Computed properties of CsSbSTe (R3m)

CsSbSTe was modelled from CsBiSTe (R3m) by replacing Bi by Sb.

The geometry is from r2SCAN (our DFT code, 500 eV cutoff) under symmetry constraints. Values from the hybrid HSE06 (our DFT code) and PBEsol (our DFT code) follow a separate relaxation.

Computing times, on virtual CPUs of a shared AMD EPYC server
Method | k-points | One run
r2SCAN (our DFT code) | 8×8×8 | 76 s on 1 CPU
PBEsol (our DFT code) | 8×8×8 | 37 s on 1 CPU
r2SCAN+SOC (our DFT code) | 8×8×8 | 1.8 min on 1 CPU
HSE06 (our DFT code) | 4×4×4 | 58 s on 1 CPU
PBEsol0+SOC (our DFT code) | 4×4×4 | 3.7 min on 2 CPUs
One run is the wall time to compute the 4-atom cell from scratch, at fixed geometry with those k-points, plus any analysis of its bands, orbitals and charges, which differs between methods. Semilocal runs correct the energies, forces and stresses of HSE06 (our DFT code) and PBEsol0+SOC (our DFT code) for a coarse k-mesh, and a single run's time leaves them out.

A machine-learned potential finds that this structure, once disturbed, distorts and gains at least 30 meV per atom. Spin-orbit coupling is left out of the properties listed below, though the crystal holds Sb and Te. The formation energy's elemental references include the S8 molecule. The HSE06 k-mesh is coarse, which can put its gap about 0.05 eV off.

{"space_group": "R3m (No. 160, hexagonal axes)", "abc_angstrom": [4.314, 4.314, 25.553], "angles": [90, 90, 120], "sites": [["S", "3a", 0, 0, 0.7599], ["Te", "3a", 0, 0, 0.2179], ["Cs", "3a", 0, 0, 0.0005], ["Sb", "3a", 0, 0, 0.4818]]}

Band gap (eV): r2SCAN gives 1.15, HSE06 gives 1.41, PBEsol gives 0.94
Formation energy (eV/atom): r2SCAN gives −0.681, HSE06 gives −0.598, PBEsol gives −0.610
Volume per atom (Å³): r2SCAN gives 34.32, HSE06 gives 33.97, PBEsol gives 32.88
Bulk modulus (GPa): PBEsol gives 34
Harmonic-mean electron mass (m_e): r2SCAN gives 0.189, HSE06 gives 0.183, PBEsol gives 0.160

In r2SCAN the gap is indirect; the valence edge is mainly S p and Te p. The hybrid PBEsol0+SOC in our DFT code disagrees on the band gap, giving 1.86 eV. The cohesive energies that follow leave out zero-point motion and spin-orbit coupling. Auxiliary-field quantum Monte Carlo (AFQMC, in our DFT code with VASP) gives a cohesive energy of 2.92 ± 0.06 eV/atom at the r2SCAN geometry, while PBEsol gives 3.12, r2SCAN gives 2.78, Hartree-Fock gives 0.98 and the RPA on Hartree-Fock's orbitals gives 2.45.

At 0 K, r2SCAN finds a vibration that is very soft or unstable, though PBEsol finds no imaginary vibration at the zone centre.